Relaxed structures from a DFT study of Zn on As's site in As2Se3 (P21/c)

They can include metastable forms and reference structures, such as a clean host or a free molecule. Learned potentials proposed many of the starting structures, and made any amorphous part.

A periodic cell (As23Se36Zn, net moment 1 μB), relaxed in DD-RSH-CAM:
60
Lattice="0 9.9959 0 0.1042 0 12.0943 12.9675 0 0.0064" pbc="T T T"
As 12.322 6.822 0.119
As 3.72 6.745 0.164
As 8.079 6.799 0.15
Se 4.37 8.786 1.194
Se 8.67 8.865 1.171
Se 12.929 8.873 1.219
Se 2.018 1.987 1.534
Se 6.262 1.993 1.472
Se 10.643 2.009 1.517
Se 6.559 5.949 1.844
Se 2.134 5.975 1.829
Se 10.814 6.023 1.841
As 1.579 8.081 2.834
As 5.938 8.03 2.854
As 10.231 8.113 2.852
As 0.598 3.003 3.21
As 4.842 3.011 3.172
As 9.204 2.995 3.193
Se 4.281 0.923 4.213
Se 8.534 0.9 4.155
Se 12.963 0.909 4.21
Se 0.222 7.048 4.562
Se 4.565 7.011 4.577
Se 8.883 7.039 4.571
Se 2.18 3.802 4.843
Se 6.42 3.797 4.815
Se 10.724 3.729 4.889
As 7.043 1.75 5.854
As 11.377 1.663 5.902
As 2.758 1.768 5.916
As 1.617 8.201 6.198
As 5.953 8.187 6.196
As 10.279 8.206 6.184
Se 2.22 6.156 7.261
Se 6.628 6.165 7.254
Se 10.906 6.175 7.256
Se 8.491 2.951 7.408
Se 12.738 2.785 7.481
Se 4.178 2.934 7.524
Se 4.423 8.996 7.892
Se 0.097 9.055 7.886
Se 8.736 9.058 7.861
As 3.815 6.907 8.898
As 8.182 6.972 8.913
As 12.443 6.984 8.921
As 7.303 1.918 9.212
As 2.814 1.919 9.255
Zn 11.42 2.353 9.491
Se 2.182 3.995 10.285
Se 6.672 3.969 10.269
Se 9.256 1.308 10.562
Se 10.912 4.448 10.625
Se 2.469 7.94 10.627
Se 6.779 7.96 10.625
Se 11.093 8.086 10.613
Se 0.171 1.087 10.807
Se 4.403 1.158 10.882
As 5.057 3.19 11.914
As 0.701 3.097 11.991
As 9.401 3.264 12.004

A periodic cell (As23Se36Zn, charge -1), relaxed in DD-RSH-CAM:
60
Lattice="0 9.9959 0 0.1042 0 12.0943 12.9675 0 0.0064" pbc="T T T"
As 8.117 6.807 0.145
As 12.355 6.772 0.134
As 3.76 6.715 0.166
Se 0.098 8.796 1.207
Se 4.383 8.768 1.194
Se 8.724 8.874 1.153
Se 2.006 1.995 1.534
Se 6.212 1.977 1.464
Se 10.61 2.027 1.514
Se 2.217 5.916 1.85
Se 6.609 5.969 1.851
Se 10.824 6.024 1.857
As 10.281 8.132 2.843
As 1.616 8.003 2.876
As 5.969 8.048 2.852
As 9.138 3.018 3.148
As 0.609 3.016 3.204
As 4.774 2.99 3.161
Se 8.477 0.928 4.131
Se 4.243 0.907 4.221
Se 12.934 0.94 4.205
Se 0.233 7.001 4.598
Se 4.616 7.016 4.58
Se 8.915 7.092 4.568
Se 10.663 3.749 4.839
Se 2.202 3.797 4.837
Se 6.334 3.799 4.813
As 6.987 1.759 5.836
As 11.353 1.722 5.891
As 2.724 1.767 5.934
As 1.625 8.177 6.214
As 5.979 8.194 6.215
As 10.313 8.236 6.196
Se 6.683 6.165 7.243
Se 10.916 6.186 7.245
Se 2.268 6.137 7.264
Se 8.433 2.944 7.393
Se 12.726 2.901 7.397
Se 4.125 2.908 7.559
Se 4.449 8.995 7.91
Se 0.133 9.051 7.902
Se 8.761 9.078 7.868
As 3.853 6.891 8.903
As 8.222 6.984 8.911
As 12.467 6.97 8.918
As 7.285 1.89 9.213
As 2.688 1.928 9.27
Zn 11.554 2.391 9.474
Se 6.617 3.937 10.258
Se 2.165 4.023 10.286
Se 9.268 1.312 10.512
Se 10.881 4.478 10.605
Se 2.493 7.906 10.634
Se 6.809 7.962 10.622
Se 11.153 8.072 10.63
Se 4.298 1.137 10.884
Se 13.002 1.123 10.974
As 5 3.158 11.9
As 0.657 3.118 12.005
As 9.393 3.248 11.957

A periodic cell (As23Se36Zn, net moment 1 μB), relaxed in DD-RSH-CAM:
60
Lattice="0 9.9959 0 0.1042 0 12.0943 12.9675 0 0.0064" pbc="T T T"
As 3.747 6.736 0.145
As 8.098 6.805 0.145
As 12.352 6.795 0.117
Se 0.027 8.836 1.188
Se 4.382 8.772 1.194
Se 8.708 8.86 1.176
Se 1.946 1.992 1.51
Se 6.242 1.997 1.48
Se 10.622 2.036 1.523
Se 2.179 5.965 1.824
Se 6.58 5.964 1.841
Se 10.834 6.021 1.84
As 1.607 8.057 2.842
As 5.957 8.039 2.857
As 10.269 8.11 2.855
As 0.55 2.995 3.213
As 4.822 3.011 3.174
As 9.192 3.008 3.212
Se 4.263 0.92 4.207
Se 8.516 0.912 4.155
Se 12.936 0.891 4.207
Se 0.242 7.029 4.568
Se 4.589 7.014 4.577
Se 8.914 7.042 4.571
Se 2.138 3.782 4.849
Se 6.386 3.797 4.825
Se 10.713 3.711 4.93
As 11.343 1.617 5.896
As 7.02 1.749 5.855
As 2.759 1.758 5.921
As 1.643 8.181 6.197
As 5.973 8.19 6.199
As 10.311 8.194 6.192
Se 2.264 6.137 7.25
Se 6.662 6.169 7.249
Se 10.93 6.165 7.271
Se 8.454 2.949 7.42
Se 12.7 2.704 7.519
Se 4.178 2.936 7.519
Se 0.129 9.042 7.882
Se 4.449 9.007 7.894
Se 8.767 9.064 7.859
As 3.845 6.909 8.888
As 8.209 6.979 8.912
As 12.482 6.973 8.924
As 7.245 1.918 9.215
As 2.815 1.92 9.251
Zn 11.287 2.373 9.511
Se 2.189 4.005 10.267
Se 6.627 3.97 10.271
Se 9.17 1.299 10.601
Se 10.795 4.482 10.611
Se 2.487 7.93 10.615
Se 6.801 7.968 10.62
Se 11.135 8.077 10.615
Se 13.054 1.14 10.786
Se 4.384 1.146 10.894
As 5.023 3.185 11.923
As 0.668 3.137 11.953
As 9.336 3.27 12.021

A periodic cell (As23Se36Zn, charge +2, net moment 1 μB), relaxed in DD-RSH-CAM:
60
Lattice="0 9.9959 0 0.1042 0 12.0943 12.9675 0 0.0064" pbc="T T T"
As 0.781 3.563 0.056
As 12.544 6.799 0.145
As 3.87 6.867 0.143
As 8.191 6.776 0.184
Se 0.126 8.892 1.117
Se 8.877 8.812 1.201
Se 4.538 8.896 1.194
Se 2.074 2.138 1.509
Se 10.436 2.073 1.545
Se 6.225 2.183 1.528
Se 2.339 6.069 1.841
Se 6.641 5.987 1.867
Se 11.052 5.953 1.858
As 10.466 8.049 2.839
As 1.718 8.182 2.789
As 6.068 8.089 2.862
As 0.6 3.044 3.232
As 4.806 3.192 3.241
As 9.032 3.086 3.261
Se 0.177 0.837 4.039
Se 8.235 0.961 4.051
Se 4.249 1.062 4.224
Se 0.401 7.096 4.541
Se 9.105 6.992 4.566
Se 4.658 7.096 4.576
Se 6.351 3.903 4.949
Se 10.71 3.472 4.967
Se 2.049 3.871 4.958
As 11.196 1.187 5.411
As 6.85 1.754 5.841
As 2.755 1.841 5.971
As 10.539 8.04 6.188
As 1.798 8.25 6.156
As 6.052 8.28 6.176
Se 2.457 6.238 7.236
Se 11.077 6.016 7.309
Se 6.751 6.271 7.258
Se 8.332 2.914 7.535
Se 12.169 1.608 7.568
Se 4.147 3.054 7.585
Se 8.902 9.044 7.738
Se 4.572 9.139 7.89
Se 0.31 8.947 7.991
Zn 9.983 1.341 8.686
As 3.997 7.049 8.911
As 8.298 7.013 8.943
As 12.602 6.825 8.968
As 6.816 2.021 9.268
As 2.772 2.101 9.338
Se 6.47 4.148 10.255
Se 2.292 4.237 10.312
Se 11.109 3.583 10.351
Se 11.21 7.904 10.614
Se 2.594 8.05 10.615
Se 6.919 7.989 10.652
Se 8.579 1.153 10.807
Se 4.334 1.311 10.989
Se 12.587 1.894 10.982
As 9.286 3.184 11.945
As 4.951 3.385 12.007
